Relaxed structures: TeO2

In TeO2, every Te atom was replaced by Se or W. Each began in the structure of TeO2, and the atoms and the lattice relaxed within its symmetry.

TeO2 (P41212), relaxed in AM05 (Quantum ESPRESSO):
{"group": "P4_12_12", "cell": {"a": 4.893, "c": 7.5}, "sites": [["O", "8b", 0.1439, 0.2505, 0.1936], ["Te", "4a", 0.0254, 0.0254, 0]]}

TeO2 (P41212), relaxed in PBEsol (CP2K):
{"group": "P4_12_12", "cell": {"a": 4.877, "c": 7.403}, "sites": [["O", "8b", 0.1431, 0.2422, 0.2012], ["Te", "4a", 0.0106, 0.0106, 0]]}

SeO2 (P41212), unstable to distortion according to a learned potential, relaxed in PBEsol (CP2K):
{"group": "P4_12_12", "cell": {"a": 4.926, "c": 6.944}, "sites": [["O", "8b", 0.1525, 0.2465, 0.1945], ["Se", "4a", 0.056, 0.056, 0]]}

WO2 (P42/mnm), relaxed in PBEsol (CP2K):
{"group": "P4_2/mnm", "cell": {"a": 4.944, "c": 2.661}, "sites": [["O", "4g", 0.2201, 0.2201, 0.5], ["W", "2a", 0, 0, 0]]}
